Relaxed structures: Mg2Zr2PdAuIn2

In Mg2Zr2PdAuIn2, every Au atom was replaced by Co, Ni, Ag or Pt. Each began in the structure of Mg2Zr2PdAuIn2, and the atoms and the lattice relaxed within its symmetry.

Mg2Zr2PdAuIn2 (P-4m2), relaxed in SCAN+rVV10 (VASP):
{"group": "P-4m2", "cell": {"a": 4.795, "c": 6.697}, "sites": [["Au", "1a", 0, 0, 0], ["In", "1b", 0.5, 0.5, 0], ["In", "1d", 0, 0, 0.5], ["Mg", "2g", 0, 0.5, 0.2524], ["Pd", "1c", 0.5, 0.5, 0.5], ["Zr", "2g", 0, 0.5, 0.7475]]}

Mg2Zr2CoPdIn2 (P-4m2), relaxed in PBEsol (VASP):
{"group": "P-4m2", "cell": {"a": 4.669, "c": 6.676}, "sites": [["Co", "1a", 0, 0, 0], ["In", "1b", 0.5, 0.5, 0], ["In", "1d", 0, 0, 0.5], ["Mg", "2g", 0, 0.5, 0.248], ["Pd", "1c", 0.5, 0.5, 0.5], ["Zr", "2g", 0, 0.5, 0.7604]]}

Mg2Zr2NiPdIn2 (P-4m2), relaxed in PBEsol (VASP):
{"group": "P-4m2", "cell": {"a": 4.703, "c": 6.65}, "sites": [["In", "1b", 0.5, 0.5, 0], ["In", "1d", 0, 0, 0.5], ["Mg", "2g", 0, 0.5, 0.2487], ["Ni", "1a", 0, 0, 0], ["Pd", "1c", 0.5, 0.5, 0.5], ["Zr", "2g", 0, 0.5, 0.7581]]}

Mg2Zr2AgPdIn2 (P-4m2), relaxed in PBEsol (VASP):
{"group": "P-4m2", "cell": {"a": 4.806, "c": 6.725}, "sites": [["Ag", "1a", 0, 0, 0], ["In", "1b", 0.5, 0.5, 0], ["In", "1d", 0, 0, 0.5], ["Mg", "2g", 0, 0.5, 0.2543], ["Pd", "1c", 0.5, 0.5, 0.5], ["Zr", "2g", 0, 0.5, 0.7433]]}

Mg2Zr2PdPtIn2 (P-4m2), relaxed in PBEsol (VASP):
{"group": "P-4m2", "cell": {"a": 4.749, "c": 6.673}, "sites": [["In", "1b", 0.5, 0.5, 0], ["In", "1d", 0, 0, 0.5], ["Mg", "2g", 0, 0.5, 0.2518], ["Pd", "1c", 0.5, 0.5, 0.5], ["Pt", "1a", 0, 0, 0], ["Zr", "2g", 0, 0.5, 0.754]]}

Mg2Zr2PdPtIn2 (P-4m2), relaxed in SCAN+rVV10 (VASP):
{"group": "P-4m2", "cell": {"a": 4.743, "c": 6.651}, "sites": [["In", "1b", 0.5, 0.5, 0], ["In", "1d", 0, 0, 0.5], ["Mg", "2g", 0, 0.5, 0.2506], ["Pd", "1c", 0.5, 0.5, 0.5], ["Pt", "1a", 0, 0, 0], ["Zr", "2g", 0, 0.5, 0.7546]]}
